Relaxed structures: RbYIn2Cl6

One point defect at a time was put into RbYIn2Cl6: Cl vacancy (site 1 of 2); Cl vacancy (site 2 of 2). The perfect cell has 30 atoms. Its lattice was held, and the atoms relaxed.

A neutral Cl vacancy (site 1 of 2) in RbYIn2Cl6 (R3), 30-atom cell, spin-polarized, relaxed in PBEsol:
29
Lattice="3.8623 6.6896 0 3.8623 -6.6896 0 0 0 -19.4261" pbc="T T T"
Rb 7.353 0.106 -19.221
In 3.922 2.134 -18.906
Cl 2.53 4.115 -17.18
Cl 2.952 -4.303 -16.862
Cl 3.515 -0.367 -16.707
Y 4.344 -2.537 -15.525
In 0.569 -0.414 -15.503
Rb 4.565 1.715 -14.306
Cl 2.236 -2.157 -13.961
Cl 1.275 2.092 -13.983
Cl 5.908 -1.184 -13.908
In 4.319 -3.141 -11.493
Cl 6.37 1.316 -11.24
Cl 2.262 -0.29 -10.043
In 3.144 2.433 -9.683
Y 3.811 -6.119 -9.148
Cl 3.875 5.086 -7.754
Cl 5.472 0.962 -7.749
Cl 4.988 -4.591 -7.46
Rb 3.332 -1.672 -7.143
In 7.116 0.369 -5.332
Cl 5.696 3.177 -4.687
Cl 2.833 0.32 -4.581
Cl 5.837 -2.528 -4.477
Y 3.59 2.475 -3.302
In 3.553 -1.908 -2.687
Cl 5.155 0.761 -2.005
Cl 4.419 4.233 -1.478
Cl 1.757 1.988 -1.435

A neutral Cl vacancy (site 2 of 2) in RbYIn2Cl6 (R3), 30-atom cell, spin-polarized, relaxed in PBEsol:
29
Lattice="3.8623 6.6896 0 3.8623 -6.6896 0 0 0 -19.4261" pbc="T T T"
Rb 3.858 -6.665 -19.236
In 3.841 2.305 -18.996
Cl 2.901 -4.167 -17.456
Cl 6.076 -2.022 -17.352
Cl 2.518 -0.302 -17.263
Y 3.832 -2.194 -16.042
In 0.076 0.016 -15.033
Cl 1.726 -2.514 -14.409
Cl 4.93 -3.858 -14.28
Cl 4.657 -0.343 -14.281
Rb 3.61 2.255 -12.337
In 3.56 -2.097 -12.178
Cl 1.101 -0.08 -11.925
Cl 6.315 2.082 -10.404
Cl 6.338 -2.13 -10.007
Y 7.619 0.048 -9.612
Cl 2.18 0.406 -8.536
Rb 4.102 -1.983 -7.282
Cl 6.433 0.333 -7.277
In 4.418 2.539 -6.968
Cl 6.09 -2.692 -4.679
Cl 2.343 -3.744 -4.642
Cl 3.158 -0.147 -4.614
In 3.831 6.631 -4.053
Y 3.858 2.197 -3.588
In 3.883 -2.174 -2.619
Cl 5.386 0.734 -1.945
Cl 1.825 1.695 -1.912
Cl 4.393 4.253 -1.89
